Magnetic moments of Na2MnVO4 (C2/m)

The starting structure is that of Li2VCrO4 (C2/m), with V replaced by Mn, Li replaced by Na, and Cr replaced by V.

VASP relaxed the atoms and the lattice in PBE+U, with PBE PAW potentials (O, Na_pv, V_pv, Mn_pv), a 520 eV cutoff, Gaussian smearing of 0.05 eV, U = 3.25 eV on V d, U = 3.9 eV on Mn d and 7×4×7 k-points along the computed cell's own vectors. r2SCAN was run once at that geometry, with no U, from the same starting spins. The spins are collinear and spin–orbit coupling is left out, so no moment has an orbital part. An atom's moment is the part within a sphere round it, so the atoms' moments needn't add up to the cell's. In a test, such moments on V to Ni lay typically 0.2 to 0.4 μB from measured ordered moments. In a test, a search of spin orders like the one below ended with antiparallel spins for three in four known antiferromagnets, and with parallel ones for seven in eight ferromagnets.

Computing times, on virtual CPUs of a shared Intel Xeon server
Method | k-points | Work | Runs | Total CPU time
PBE+U (VASP) | 7×4×7 | 1 cell of 16 atoms, relaxed | 11 | 9.5 h
r2SCAN (VASP) | 7×4×7 | 1 cell of 16 atoms, fixed geometry | 1 | 75 min
A total includes any relaxation, mostly from another method's geometry, and further runs for band edges, spin states, other properties or references, whose cells and meshes can differ.

The PBE+U formation energy is against the pure elements, each relaxed by the same method but with no U on V or Mn. It includes the fitted corrections of Wang et al. (2021) that the Materials Project uses: −0.687 eV for each O, −1.700 eV for each V and −1.668 eV for each Mn. In a test on known compounds, such values lay typically 0.05 eV per atom from measured enthalpies, and over 0.18 in one case of ten. It doesn't show whether the crystal is stable against other compounds.

The crystal is monoclinic, C2/m (No. 12), with a = 21.604 Å, b = 3.121 Å, c = 5.406 Å, β = 94.6°. These and the sites are of the conventional cell, and the computed one has 16 atoms.

Element | Site | Position | Spin moment in PBE+U (μB) | Spin moment in r2SCAN (μB)
O | 4i | 0.0762, 0, 0.6535 | −0.02 | −0.01
O | 4i | 0.1751, 0, 0.0931 | −0.01 | 0.00
O | 4i | 0.5736, 0, 0.2081 | 0.03 | 0.06
O | 4i | 0.3244, 0, 0.4656 | 0.03 | 0.05
Na | 2a | 0, 0, 0 | 0.00 | 0.00
Na | 4i | 0.2479, 0, 0.7460 | 0.00 | 0.00
Na | 2d | 0, 1/2, 1/2 | 0.00 | 0.00
V | 4i | 0.1250, 0, 0.3724 | 1.16 | 1.24
Mn | 4i | 0.3748, 0, 0.1261 | 4.55 | 4.38

Net spin moment of the 16-atom cell: PBE+U gives 12.00 μB, r2SCAN gives 12.00 μB
Formation energy: PBE+U gives −2.179 eV/atom
Volume: PBE+U gives 11.35 Å³ per atom

In PBE+U the state given has parallel spins, and a gap at the computed k-points. Its spins started with sizes of 3 μB on V and 5 μB on Mn. The crystal was first relaxed from a start with parallel spins, and two other patterns of signs were then tried at that geometry. The first state is the one given. The nearest other had antiparallel spins that cancel, and lay within 1 meV per atom of Mn or V of it, above or below. So small a difference leaves the true order open. The relaxation kept the symmetry of the atoms and their starting spins. Any distortions of under 0.02 Å were then averaged out.